Relaxed structures: Al4As3Sb

One point defect at a time was put into Al4As3Sb: Al vacancy (next to 4 As); Al vacancy (next to 3 As and 1 Sb); As vacancy (site 1 of 2). The perfect cell has 32 atoms. Its lattice was held, and the atoms relaxed.

A neutral Al vacancy (next to 4 As) in Al4As3Sb (Amm2), 32-atom cell, relaxed in PBE (VASP):
{"group": "Imm2", "cell": {"a": 8.29, "b": 16.577, "c": 11.713}, "sites": [["Al", "2a", 0, 0, 0.0001], ["Al", "2a", 0, 0, 0.5207], ["Al", "2b", 0, 0.5, 0.5125], ["Al", "4d", 0, 0.2489, 0.5135], ["Al", "4d", 0, 0.254, 0.9945], ["Al", "8e", 0.2303, 0.3737, 0.7469], ["Al", "8e", 0.2343, 0.1213, 0.743], ["As", "4c", 0.2389, 0.5, 0.1199], ["As", "4c", 0.2486, 0, 0.1266], ["As", "4d", 0, 0.1253, 0.8776], ["As", "4d", 0, 0.3805, 0.8791], ["As", "8e", 0.2471, 0.2519, 0.1249], ["Sb", "4d", 0, 0.1229, 0.3713], ["Sb", "4d", 0, 0.3742, 0.3716]]}

A neutral Al vacancy (next to 3 As and 1 Sb) in Al4As3Sb (Amm2), 32-atom cell, relaxed in PBE (VASP):
31
Lattice="0 -8.2904 0 8.2884 -4.1452 5.8567 -8.2884 4.1452 5.8567" pbc="T T T"
Al 0.055 -4.303 0.308
As -0.006 -2.123 1.485
As 0.04 -6.409 1.644
Al -2.131 -6.141 2.851
Al -2.091 -2.202 2.878
Al 2.072 -2.116 2.912
Sb 2.072 -7.825 3.896
As -6.216 -4.154 4.437
As -2.059 -4.175 4.404
As 6.203 -4.175 4.404
As 2.072 -4.144 4.363
Sb -6.216 -0.02 4.425
Sb -2.143 -0.033 4.413
Al 0.092 -8.175 5.849
Al 4.052 -8.175 5.849
Al 0.061 -4.083 5.821
Al 4.083 -4.083 5.821
Al -4.113 -4.187 5.873
Al 8.258 -4.187 5.873
Al -4.199 -0.157 6.165
As 4.088 -10.273 7.252
As 0.018 -6.168 7.303
As 4.126 -6.168 7.303
As 0.056 -1.983 7.252
As -4.139 2.022 7.341
As -4.184 -2.264 7.501
Al -2.053 -6.347 8.735
Al 2.072 -6.325 8.743
Al -2.013 -1.996 8.708
Al 2.072 -1.965 8.748
Sb -2.001 -4.178 10.27

A neutral As vacancy (site 1 of 2) in Al4As3Sb (Amm2), 32-atom cell, relaxed in PBE (VASP):
31
Lattice="0 -8.2904 0 8.2884 -4.1452 5.8567 -8.2884 4.1452 5.8567" pbc="T T T"
Al 0 -4.083 0.045
As 0 -6.175 1.443
As 0 -2.036 1.452
Al -2.039 -6.257 2.917
Al 2.039 -6.257 2.917
Al -2.03 -2.126 2.915
Al 2.03 -2.126 2.915
As -2.109 -4.199 4.381
As 2.109 -4.199 4.381
As -6.207 -4.051 4.397
As 6.207 -4.051 4.397
Sb 1.893 -8.379 4.615
Sb -1.893 -0.089 4.615
Al 0 -4.838 5.495
Al 4.212 -8.241 5.895
Al -4.176 -4.147 5.89
Al 4.176 -4.147 5.89
Al -4.212 0.05 5.895
Al 0 -0.555 6.708
As 4.212 -10.331 7.287
As 4.182 -6.209 7.349
As -4.212 -2.041 7.287
As -4.182 2.081 7.349
As 0 -6.388 7.407
Al -1.98 -1.683 8.455
Al 1.98 -1.683 8.455
Al -2.105 -6.193 8.764
Al 2.105 -6.193 8.764
Sb -2.028 -3.891 10.057
Sb 2.028 -3.891 10.057
Al 0 -8.237 11.694
